Relaxed structures: V2InC

A uniaxial stress strained V2InC along [1-100]. Positive strain is tensile. Indices refer to the conventional cell of the ordered crystal (P63/mmc). The atoms and the rest of the lattice relaxed, so that the only stress is the imposed one.

V2InC (P63/mmc), -1.5% uniaxial strain along [1-100], relaxed in PBEsol (VASP):
{"group": "Cmcm", "cell": {"a": 2.995, "b": 5.095, "c": 13.496}, "sites": [["C", "4a", 0, 0, 0], ["In", "4c", 0, 0.3306, 0.25], ["V", "8f", 0, 0.3342, 0.5782]]}

V2InC (P63/mmc), +1.5% uniaxial strain along [1-100], relaxed in PBEsol (VASP):
{"group": "Cmcm", "cell": {"a": 2.978, "b": 5.251, "c": 13.386}, "sites": [["C", "4a", 0, 0, 0], ["In", "4c", 0, 0.3359, 0.75], ["V", "8f", 0, 0.3327, 0.0778]]}

V2InC (P63/mmc), +3% uniaxial strain along [1-100], relaxed in PBEsol (VASP):
{"group": "Cmcm", "cell": {"a": 2.973, "b": 5.328, "c": 13.326}, "sites": [["C", "4a", 0, 0, 0], ["In", "4c", 0, 0.338, 0.75], ["V", "8f", 0, 0.3323, 0.0775]]}

V2InC (P63/mmc), +3% uniaxial strain along [1-100], other dimensions held, relaxed in PBEsol (VASP):
{"group": "Cmcm", "cell": {"a": 2.987, "b": 5.328, "c": 13.441}, "sites": [["C", "4a", 0, 0, 0], ["In", "4c", 0, 0.3369, 0.75], ["V", "8f", 0, 0.3325, 0.0771]]}
